Orthorhombic Se2MoO9 from first principles

This crystal was derived from W2MoO9 (Cmmm; itself made from WO3 by substitution) by replacing W by Se.

The geometry is from PBE (VASP, 520 eV cutoff) under symmetry constraints. Values from the machine-learned potential PET-OMAD-S follow a separate relaxation.

Computing times, on virtual CPUs of a shared server
Method | k-points | One run
PBE (VASP) | 5×5×8 | 2.7 min on 2 CPUs
PET-OMAD-S | n/a | under 1 s on 1 CPU
One run is the wall time to compute the 12-atom cell from scratch, at fixed geometry with those k-points, plus any analysis of its bands, orbitals and charges, which differs between methods.

A machine-learned potential finds that this structure, once disturbed, distorts and gains at least 78 meV per atom. The density of states is a broadened average over interpolated bands, and can be 20% or more from the value at the Fermi level itself. The orbitals' densities at the program's own Fermi level add up to more than the PBE density of states. Two such values in three are over 10% too low, and some by half.

The crystal is orthorhombic (Cmmm). Its primitive cell in extended XYZ format, in Å:
12
Lattice="-7.1481 0.0916 0 3.6414 -6.1518 0 0 0 3.73" pbc="T T T"
O -5.014 -1.144 0
O -3.593 -3.526 0
O 1.507 -4.917 0
O -1.266 -4.872 0
O -3.574 0.046 1.865
O -1.753 -3.03 1.865
O 1.821 -3.076 1.865
O -2.241 -1.188 0
O 0.087 -2.535 0
Mo -1.753 -3.03 0
Se 1.821 -3.076 0
Se -3.574 0.046 0

At 0 K, PET-OMAD-S finds it unstable, with imaginary vibration at the zone centre (down to 210i cm⁻¹).

Method | Formation energy (eV/atom) | Volume per atom (Å³) | Bulk modulus (GPa) | Density of states within 0.4 eV of E_F (states/eV per atom)
PBE | −0.645 | 13.56 | n/a | 0.32
PET-OMAD-S | n/a | 12.99 | 140 | n/a

It has no band gap in PBE, and the states at the Fermi level are mainly O p.